Relaxed structures: Rh3Al4

In Rh3Al4, every Rh atom was replaced by Ru or Pt. Each began in the structure of Rh3Al4, and the atoms and the lattice relaxed within its symmetry.

Rh3Al4 (R-3m), relaxed in PBEsol (VASP):
{"group": "R-3m", "cell": {"a": 4.18, "c": 20.155}, "sites": [["Al", "6c", 0, 0, 0.1291], ["Al", "6c", 0, 0, 0.3817], ["Rh", "3a", 0, 0, 0], ["Rh", "6c", 0, 0, 0.2529]]}

Rh3Al4 (R-3m), relaxed in MS-PBEl (VASP):
{"group": "R-3m", "cell": {"a": 4.198, "c": 20.245}, "sites": [["Al", "6c", 0, 0, 0.1289], ["Al", "6c", 0, 0, 0.381], ["Rh", "3a", 0, 0, 0], ["Rh", "6c", 0, 0, 0.2528]]}

Ru3Al4 (R-3m), relaxed in r2SCAN (VASP):
{"group": "R-3m", "cell": {"a": 4.2, "c": 20.244}, "sites": [["Al", "6c", 0, 0, 0.1259], ["Al", "6c", 0, 0, 0.3763], ["Ru", "3a", 0, 0, 0], ["Ru", "6c", 0, 0, 0.2483]]}

Ru3Al4 (R-3m), relaxed in PBEsol (VASP):
{"group": "R-3m", "cell": {"a": 4.195, "c": 20.157}, "sites": [["Al", "6c", 0, 0, 0.1266], ["Al", "6c", 0, 0, 0.3774], ["Ru", "3a", 0, 0, 0], ["Ru", "6c", 0, 0, 0.2493]]}

Ru3Al4 (R-3m), relaxed in MS-PBEl (VASP):
{"group": "R-3m", "cell": {"a": 4.21, "c": 20.286}, "sites": [["Al", "6c", 0, 0, 0.1261], ["Al", "6c", 0, 0, 0.3766], ["Ru", "3a", 0, 0, 0], ["Ru", "6c", 0, 0, 0.2489]]}

Pt3Al4 (R-3m), relaxed in PBEsol (VASP):
{"group": "R-3m", "cell": {"a": 4.252, "c": 20.617}, "sites": [["Al", "6c", 0, 0, 0.1295], ["Al", "6c", 0, 0, 0.3814], ["Pt", "3a", 0, 0, 0], ["Pt", "6c", 0, 0, 0.2503]]}

Pt3Al4 (R-3m), relaxed in MS-PBEl (VASP):
{"group": "R-3m", "cell": {"a": 4.261, "c": 20.65}, "sites": [["Al", "6c", 0, 0, 0.1293], ["Al", "6c", 0, 0, 0.3806], ["Pt", "3a", 0, 0, 0], ["Pt", "6c", 0, 0, 0.2504]]}

Pt3Al4 (R-3m), held on the lattice of Rh3Al4, relaxed in r2SCAN (VASP):
{"group": "R-3m", "cell": {"a": 4.186, "c": 20.207}, "sites": [["Al", "6c", 0, 0, 0.1297], ["Al", "6c", 0, 0, 0.3828], ["Pt", "3a", 0, 0, 0], ["Pt", "6c", 0, 0, 0.2503]]}

Pt3Al4 (R-3m), held on the lattice of Rh3Al4, relaxed in PBEsol (VASP):
{"group": "R-3m", "cell": {"a": 4.18, "c": 20.154}, "sites": [["Al", "6c", 0, 0, 0.1299], ["Al", "6c", 0, 0, 0.3835], ["Pt", "3a", 0, 0, 0], ["Pt", "6c", 0, 0, 0.251]]}

Pt3Al4 (R-3m), held on the lattice of Rh3Al4, relaxed in MS-PBEl (VASP):
{"group": "R-3m", "cell": {"a": 4.198, "c": 20.247}, "sites": [["Al", "6c", 0, 0, 0.1297], ["Al", "6c", 0, 0, 0.3825], ["Pt", "3a", 0, 0, 0], ["Pt", "6c", 0, 0, 0.251]]}
